Relaxed structures: Pb3S2Se

Films of Pb3S2Se with (001) faces were cut to different thicknesses. Each has the bulk's composition, and bare surfaces. Indices refer to the conventional cell of the ordered crystal (Immm). On the cubic axes of the simpler crystal in which S and Se aren't told apart, (001) is of the type {110}. The in-plane lattice was held at the bulk's, and all atoms relaxed.

The (001) surface of Pb3S2Se (Immm), 12.7 Å film, relaxed in PBEsol (VASP):
12
Lattice="5.9769 0 0 0 4.2186 0 0 0 23.7062" pbc="T T F"
Pb 4.117 1.219 6.522
S 1.129 1.219 6.707
Se 4.117 3.328 8.406
Pb 1.129 3.328 8.482
Pb 4.117 1.219 10.93
S 1.129 1.219 10.97
S 4.117 3.328 12.736
Pb 1.129 3.328 12.776
Pb 4.117 1.219 15.225
Se 1.129 1.219 15.3
S 4.117 3.328 16.999
Pb 1.129 3.328 17.185
